Relaxed structures: VMoN2

Biaxial strain was applied to VMoN2 in the (0001) plane. Positive strain is tensile. The atoms and the rest of the lattice relaxed, so that the only stress is the imposed one.

VMoN2 (P3m1), -0.5% biaxial strain in the (0001) plane, relaxed in PBEsol (VASP):
{"group": "P3m1", "cell": {"a": 2.768, "c": 10.936}, "sites": [["Mo", "1a", 0, 0, 0.4931], ["Mo", "1a", 0, 0, 0.7562], ["N", "1b", "1/3", "2/3", 0.1259], ["N", "1b", "1/3", "2/3", 0.3614], ["N", "1c", "2/3", "1/3", 0.6305], ["N", "1c", "2/3", "1/3", 0.884], ["V", "1a", 0, 0, 0.0054], ["V", "1a", 0, 0, 0.2435]]}

VMoN2 (P3m1), -1% biaxial strain in the (0001) plane, relaxed in PBEsol (VASP):
{"group": "P3m1", "cell": {"a": 2.754, "c": 10.964}, "sites": [["Mo", "1a", 0, 0, 0.4929], ["Mo", "1a", 0, 0, 0.7562], ["N", "1b", "1/3", "2/3", 0.126], ["N", "1b", "1/3", "2/3", 0.3613], ["N", "1c", "2/3", "1/3", 0.6305], ["N", "1c", "2/3", "1/3", 0.8841], ["V", "1a", 0, 0, 0.0055], ["V", "1a", 0, 0, 0.2434]]}

VMoN2 (P3m1), -1.5% biaxial strain in the (0001) plane, relaxed in PBEsol (VASP):
{"group": "P3m1", "cell": {"a": 2.74, "c": 10.993}, "sites": [["Mo", "1a", 0, 0, 0.4928], ["Mo", "1a", 0, 0, 0.7563], ["N", "1b", "1/3", "2/3", 0.1261], ["N", "1b", "1/3", "2/3", 0.3612], ["N", "1c", "2/3", "1/3", 0.6305], ["N", "1c", "2/3", "1/3", 0.8842], ["V", "1a", 0, 0, 0.0056], ["V", "1a", 0, 0, 0.2433]]}

VMoN2 (P3m1), -1.5% biaxial strain in the (0001) plane, other dimensions held, relaxed in PBEsol (VASP):
{"group": "P3m1", "cell": {"a": 2.74, "c": 10.908}, "sites": [["Mo", "1a", 0, 0, 0.4929], ["Mo", "1a", 0, 0, 0.7563], ["N", "1b", "1/3", "2/3", 0.126], ["N", "1b", "1/3", "2/3", 0.3611], ["N", "1c", "2/3", "1/3", 0.6302], ["N", "1c", "2/3", "1/3", 0.8845], ["V", "1a", 0, 0, 0.0056], ["V", "1a", 0, 0, 0.2434]]}
